Computed properties of Ta2ZnBr2Cl4 (C2/m)

This crystal was derived from V2CdBr6 (C2/m) by replacing V by Ta, then replacing Cd by Zn, then replacing 66.7% of the Br by Cl in an ordered pattern.

How was it computed?
We optimised the atoms and lattice with plane-wave r2SCAN+D3(BJ) in VASP, keeping the symmetry. We then ran the hybrid HSE06+D3(BJ) (VASP) and vdW-DF2 (VASP) on the result. For comparison we relaxed it with rev-vdW-DF2 (VASP).

Computing times, on virtual CPUs of a shared Intel Xeon server
Method | k-points | One run
r2SCAN+D3(BJ) (VASP) | 10×10×4 | not given
r2SCAN+D3(BJ) (GPAW) | 10×10×4 | 10 min on 8 CPUs
rev-vdW-DF2 (VASP) | 10×10×4 | not given
vdW-DF2 (VASP) | 10×10×4 | not given
HSE06+D3(BJ) (VASP) | 10×10×4 | not given
One run is the wall time to compute the 9-atom cell from scratch, at fixed geometry with those k-points, plus any analysis of its bands, orbitals and charges, which differs between methods. HSE06+D3(BJ) (VASP) takes its exact exchange from every second k-point along each axis.

The formation energy's elemental references include the Br2 molecule. HSE06+D3(BJ) tends to make a metal's bands too wide and its moments too large, so a GGA is often nearer to measurement. vdW-DF2 is the second nonlocal van der Waals functional, made for molecules. The density of states is a broadened average over interpolated bands, and can be 20% or more from the value at the Fermi level itself. A review of the runs doubts the density of states, as the average over energy may be far from the value at the Fermi level itself, and can even change the other way.

Where are the atoms?
The crystal is monoclinic (C2/m). Its primitive cell in POSCAR format:
Ta2ZnBr2Cl4
1.0
0 -3.3648 0
-7.1448 1.6824 0.2493
2.8052 0 -8.1909
Ta Cl Br Zn
2 4 2 1
Direct
0.6901 0.3802 0.369
0.3099 0.6198 0.631
0.9589 0.9179 0.7006
0.0411 0.0821 0.2994
0.6311 0.2623 0.0467
0.3689 0.7377 0.9533
0.6748 0.3496 0.6572
0.3252 0.6504 0.3428
0 0 0

What is known of its stability?
Its r2SCAN+D3(BJ) energy of mixing from Ta2ZnBr6 and Ta2ZnCl6 in the C2/m structure is +14 meV/atom.

What does the calculation predict?
Property | Method and value
Formation energy (eV/atom) | r2SCAN+D3(BJ) gives −1.104, rev-vdW-DF2 gives −1.015
Volume per atom (Å³) | r2SCAN+D3(BJ) gives 21.62, rev-vdW-DF2 gives 21.70
Density of states within 0.4 eV of E_F (states/eV per atom) | r2SCAN+D3(BJ) gives 0.24, HSE06+D3(BJ) gives 0.16, rev-vdW-DF2 gives 0.34, vdW-DF2 gives 0.32

It has no band gap in r2SCAN+D3(BJ), and the states at the Fermi level are mainly Ta d. It has none in HSE06+D3(BJ) either.